Relaxed structures: MgCdSSe

Films of MgCdSSe with (010) faces were cut to different thicknesses. Each has the bulk's composition, and bare surfaces. Indices refer to the conventional cell of the ordered crystal (Pm). The in-plane lattice was held at the bulk's, and all atoms relaxed.

MgCdSSe (Pm), relaxed in HSE06:
{"group": "Pm", "cell": {"a": 5.897, "b": 4.181, "c": 8.36, "beta": 90.22}, "sites": [["Cd", "1a", 0.0101, 0, 0.013], ["Cd", "1b", 0.4862, 0.5, 0.7535], ["Mg", "1a", 0.9892, 0, 0.4881], ["Mg", "1b", 0.5133, 0.5, 0.245], ["S", "1a", 0.7398, 0, 0.2523], ["S", "1b", 0.2594, 0.5, 0.0121], ["Se", "1a", 0.76, 0, 0.749], ["Se", "1b", 0.2419, 0.5, 0.487]]}

MgCdSSe (Pm), relaxed in PBEsol:
{"group": "Pm", "cell": {"a": 5.859, "b": 4.158, "c": 8.3, "beta": 90.18}, "sites": [["Cd", "1a", 0.0104, 0, 0.0126], ["Cd", "1b", 0.4857, 0.5, 0.7543], ["Mg", "1a", 0.9896, 0, 0.4889], ["Mg", "1b", 0.5144, 0.5, 0.2436], ["S", "1a", 0.7412, 0, 0.2511], ["S", "1b", 0.2568, 0.5, 0.011], ["Se", "1a", 0.758, 0, 0.7506], ["Se", "1b", 0.2439, 0.5, 0.4878]]}

The (010) surface of MgCdSSe (Pm), 6.2 Å film, relaxed in HSE06:
12
Lattice="8.3604 -0.0034 0 -0.0208 5.897 0 0 0 17.1577" pbc="T T F"
Se 4.071 1.44 6.346
S 0.088 1.58 6.407
Cd 6.277 2.654 6.822
Mg 2.052 2.831 6.846
Mg 4.085 0.131 8.579
Cd 0.097 0.244 8.579
S 2.101 4.522 8.579
Se 6.238 4.62 8.579
Cd 6.277 2.654 10.336
Mg 2.052 2.831 10.311
Se 4.071 1.44 10.812
S 0.088 1.58 10.751

The (010) surface of MgCdSSe (Pm), 6.2 Å film, relaxed in PBEsol:
12
Lattice="8.2998 0.0001 0 -0.0182 5.8585 0 0 0 17.1577" pbc="T T F"
Se 4.051 1.427 6.333
S 0.079 1.544 6.396
Cd 6.236 2.623 6.875
Mg 2.032 2.816 6.859
Mg 4.056 0.154 8.579
Cd 0.101 0.274 8.579
S 2.075 4.516 8.579
Se 6.211 4.606 8.579
Cd 6.236 2.623 10.283
Mg 2.032 2.816 10.298
Se 4.051 1.427 10.824
S 0.079 1.544 10.762

The (010) surface of MgCdSSe (Pm), 6.2 Å film, relaxed in r2SCAN:
12
Lattice="8.3542 -0.0039 0 -0.0211 5.8895 0 0 0 17.1577" pbc="T T F"
Se 4.067 1.436 6.348
S 0.09 1.574 6.397
Cd 6.273 2.639 6.845
Mg 2.05 2.832 6.84
Mg 4.079 0.13 8.579
Cd 0.101 0.257 8.579
S 2.096 4.516 8.579
Se 6.236 4.626 8.579
Cd 6.273 2.639 10.313
Mg 2.05 2.832 10.318
Se 4.067 1.436 10.809
S 0.09 1.574 10.761

The (010) surface of MgCdSSe (Pm), 10.4 Å film, relaxed in HSE06:
20
Lattice="8.3604 -0.0034 0 -0.0208 5.897 0 0 0 21.3153" pbc="T T F"
Se 4.059 1.398 6.31
S 0.099 1.538 6.396
Cd 6.274 2.56 6.848
Mg 2.055 2.757 6.94
Mg 4.087 0.052 8.488
Cd 0.097 0.163 8.507
Se 6.239 4.567 8.526
S 2.101 4.477 8.623
Se 4.082 1.493 10.658
S 0.084 1.604 10.658
Cd 6.29 2.99 10.658
Mg 2.041 3.096 10.658
S 2.101 4.477 12.692
Mg 4.087 0.052 12.828
Cd 0.097 0.163 12.808
Se 6.239 4.567 12.789
Mg 2.055 2.757 14.375
Cd 6.274 2.56 14.468
S 0.099 1.538 14.919
Se 4.059 1.398 15.006

The (010) surface of MgCdSSe (Pm), 10.4 Å film, relaxed in PBEsol:
20
Lattice="8.2998 0.0001 0 -0.0182 5.8585 0 0 0 21.3153" pbc="T T F"
Se 4.042 1.385 6.305
S 0.09 1.498 6.399
Cd 6.234 2.523 6.915
Mg 2.037 2.73 6.972
Mg 4.063 0.067 8.493
Cd 0.095 0.179 8.522
Se 6.209 4.541 8.545
S 2.077 4.468 8.633
Se 4.057 1.499 10.658
S 0.073 1.589 10.658
Cd 6.246 2.978 10.658
Mg 2.017 3.093 10.658
S 2.077 4.468 12.682
Mg 4.063 0.067 12.822
Cd 0.095 0.179 12.793
Se 6.209 4.541 12.771
Mg 2.037 2.73 14.343
Cd 6.234 2.523 14.4
S 0.09 1.498 14.917
Se 4.042 1.385 15.01

The (010) surface of MgCdSSe (Pm), 10.4 Å film, relaxed in r2SCAN:
20
Lattice="8.3542 -0.0039 0 -0.0211 5.8895 0 0 0 21.3153" pbc="T T F"
Se 4.055 1.394 6.314
S 0.1 1.53 6.389
Cd 6.271 2.541 6.875
Mg 2.053 2.756 6.934
Mg 4.083 0.053 8.491
Cd 0.098 0.169 8.51
Se 6.235 4.568 8.529
S 2.098 4.471 8.624
Se 4.078 1.492 10.658
S 0.084 1.607 10.658
Cd 6.283 2.988 10.658
Mg 2.041 3.095 10.658
S 2.098 4.471 12.692
Mg 4.083 0.053 12.824
Cd 0.098 0.169 12.805
Se 6.235 4.568 12.786
Cd 6.271 2.541 14.441
Mg 2.053 2.756 14.381
S 0.1 1.53 14.927
Se 4.055 1.394 15.001

The (010) surface of MgCdSSe (Pm), 14.6 Å film, relaxed in HSE06:
28
Lattice="8.3604 -0.0034 0 -0.0208 5.897 0 0 0 25.473" pbc="T T F"
Se 4.054 1.375 6.289
S 0.104 1.514 6.386
Cd 6.273 2.527 6.832
Mg 2.057 2.728 6.957
Mg 4.086 0.017 8.457
Cd 0.099 0.123 8.484
Se 6.239 4.536 8.508
S 2.102 4.445 8.644
Se 4.076 1.478 10.612
S 0.089 1.588 10.628
Cd 6.289 2.949 10.643
Mg 2.04 3.079 10.703
Mg 4.088 0.02 12.737
Cd 0.097 0.147 12.737
S 2.095 4.453 12.737
Se 6.244 4.549 12.737
S 0.089 1.588 14.845
Cd 6.289 2.949 14.83
Mg 2.04 3.079 14.77
Se 4.076 1.478 14.861
S 2.102 4.445 16.829
Mg 4.086 0.017 17.016
Cd 0.099 0.123 16.989
Se 6.239 4.536 16.965
Mg 2.057 2.728 18.516
Cd 6.273 2.527 18.641
S 0.104 1.514 19.087
Se 4.054 1.375 19.184

The (010) surface of MgCdSSe (Pm), 14.6 Å film, relaxed in PBEsol:
28
Lattice="8.2998 0.0001 0 -0.0182 5.8585 0 0 0 25.473" pbc="T T F"
Se 4.036 1.362 6.293
S 0.096 1.473 6.402
Cd 6.233 2.487 6.912
Mg 2.039 2.699 7.004
Mg 4.063 0.028 8.469
Cd 0.099 0.137 8.511
Se 6.21 4.508 8.54
S 2.079 4.434 8.67
Se 4.052 1.484 10.616
S 0.077 1.569 10.64
Cd 6.248 2.935 10.653
Mg 2.016 3.07 10.717
Mg 4.066 0.034 12.737
Cd 0.088 0.153 12.737
S 2.071 4.446 12.737
Se 6.211 4.515 12.737
S 0.077 1.569 14.833
Cd 6.248 2.935 14.82
Mg 2.016 3.07 14.756
Se 4.052 1.484 14.857
S 2.079 4.434 16.803
Se 6.21 4.508 16.933
Mg 4.063 0.028 17.004
Cd 0.099 0.137 16.962
Mg 2.039 2.699 18.469
Cd 6.233 2.487 18.561
S 0.096 1.473 19.071
Se 4.036 1.362 19.18

The (010) surface of MgCdSSe (Pm), 14.6 Å film, relaxed in r2SCAN:
28
Lattice="8.3542 -0.0039 0 -0.0211 5.8895 0 0 0 25.473" pbc="T T F"
Se 4.05 1.37 6.296
S 0.104 1.506 6.381
Cd 6.269 2.508 6.862
Mg 2.054 2.727 6.953
Mg 4.082 0.017 8.463
Cd 0.1 0.129 8.489
Se 6.235 4.537 8.516
S 2.099 4.439 8.647
Se 4.071 1.477 10.614
S 0.09 1.588 10.631
Cd 6.284 2.944 10.644
Mg 2.04 3.077 10.704
Mg 4.087 0.025 12.737
Cd 0.096 0.145 12.737
S 2.095 4.449 12.737
Se 6.238 4.545 12.737
S 0.09 1.588 14.842
Cd 6.284 2.944 14.829
Mg 2.04 3.077 14.769
Se 4.071 1.477 14.859
S 2.099 4.439 16.826
Mg 4.082 0.017 17.01
Cd 0.1 0.129 16.984
Se 6.235 4.537 16.957
Mg 2.054 2.727 18.52
Cd 6.269 2.508 18.611
S 0.104 1.506 19.092
Se 4.05 1.37 19.178

The (010) surface of MgCdSSe (Pm), 18.7 Å film, relaxed in HSE06:
36
Lattice="8.3604 -0.0034 0 -0.0208 5.897 0 0 0 29.6307" pbc="T T F"
Se 4.051 1.36 6.275
S 0.106 1.499 6.376
Cd 6.272 2.508 6.819
Mg 2.057 2.712 6.956
Mg 4.085 -0.001 8.441
Cd 0.1 0.106 8.472
Se 6.239 4.52 8.493
S 2.102 4.429 8.645
Se 4.075 1.464 10.592
S 0.089 1.573 10.615
Cd 6.29 2.934 10.629
Mg 2.04 3.063 10.708
Mg 4.086 -0.001 12.707
Cd 0.101 0.124 12.714
Se 6.245 4.534 12.722
S 2.095 4.431 12.751
Se 4.07 1.476 14.815
S 0.094 1.584 14.815
Cd 6.289 2.921 14.815
Mg 2.04 3.077 14.815
Mg 4.086 -0.001 16.924
Cd 0.101 0.124 16.917
S 2.095 4.431 16.88
Se 6.245 4.534 16.909
Mg 2.04 3.063 18.923
Se 4.075 1.464 19.039
S 0.089 1.573 19.016
Cd 6.29 2.934 19.002
S 2.102 4.429 20.986
Se 6.239 4.52 21.138
Mg 4.085 -0.001 21.19
Cd 0.1 0.106 21.159
Mg 2.057 2.712 22.675
Cd 6.272 2.508 22.811
S 0.106 1.499 23.254
Se 4.051 1.36 23.356

The (010) surface of MgCdSSe (Pm), 18.7 Å film, relaxed in PBEsol:
36
Lattice="8.2998 0.0001 0 -0.0182 5.8585 0 0 0 29.6307" pbc="T T F"
Se 4.034 1.347 6.29
S 0.099 1.456 6.404
Cd 6.233 2.466 6.911
Mg 2.039 2.682 7.016
Mg 4.062 0.008 8.462
Cd 0.1 0.118 8.511
Se 6.211 4.49 8.536
S 2.079 4.416 8.684
Se 4.051 1.469 10.604
S 0.078 1.553 10.639
Cd 6.248 2.919 10.652
Mg 2.015 3.054 10.735
Mg 4.063 0.011 12.714
Cd 0.094 0.129 12.726
Se 6.212 4.499 12.734
S 2.071 4.42 12.765
Se 4.047 1.483 14.815
S 0.083 1.563 14.815
Cd 6.25 2.905 14.815
Mg 2.015 3.068 14.815
Mg 4.063 0.011 16.917
Cd 0.094 0.129 16.905
S 2.071 4.42 16.866
Se 6.212 4.499 16.897
Mg 2.015 3.054 18.896
Se 4.051 1.469 19.026
S 0.078 1.553 18.992
Cd 6.248 2.919 18.978
S 2.079 4.416 20.947
Cd 0.1 0.118 21.12
Se 6.211 4.49 21.095
Mg 4.062 0.008 21.168
Mg 2.039 2.682 22.614
Cd 6.233 2.466 22.72
S 0.099 1.456 23.227
Se 4.034 1.347 23.341

The (010) surface of MgCdSSe (Pm), 18.7 Å film, relaxed in r2SCAN:
36
Lattice="8.3542 -0.0039 0 -0.0211 5.8895 0 0 0 29.6307" pbc="T T F"
Se 4.047 1.356 6.284
S 0.106 1.491 6.374
Cd 6.269 2.489 6.852
Mg 2.054 2.711 6.955
Mg 4.081 0 8.449
Cd 0.101 0.112 8.48
Se 6.234 4.52 8.503
S 2.099 4.423 8.65
Se 4.07 1.462 10.596
S 0.09 1.573 10.621
Cd 6.284 2.929 10.634
Mg 2.039 3.062 10.711
Mg 4.085 0.003 12.709
Cd 0.1 0.122 12.716
Se 6.239 4.529 12.725
S 2.096 4.426 12.753
Se 4.064 1.475 14.815
S 0.096 1.583 14.815
Cd 6.285 2.911 14.815
Mg 2.039 3.076 14.815
Mg 4.085 0.003 16.921
Cd 0.1 0.122 16.914
S 2.096 4.426 16.878
Se 6.239 4.529 16.905
Mg 2.039 3.062 18.919
Se 4.07 1.462 19.035
S 0.09 1.573 19.01
Cd 6.284 2.929 18.997
S 2.099 4.423 20.981
Se 6.234 4.52 21.128
Mg 4.081 0 21.182
Cd 0.101 0.112 21.151
Mg 2.054 2.711 22.676
Cd 6.269 2.489 22.779
Se 4.047 1.356 23.347
S 0.106 1.491 23.257
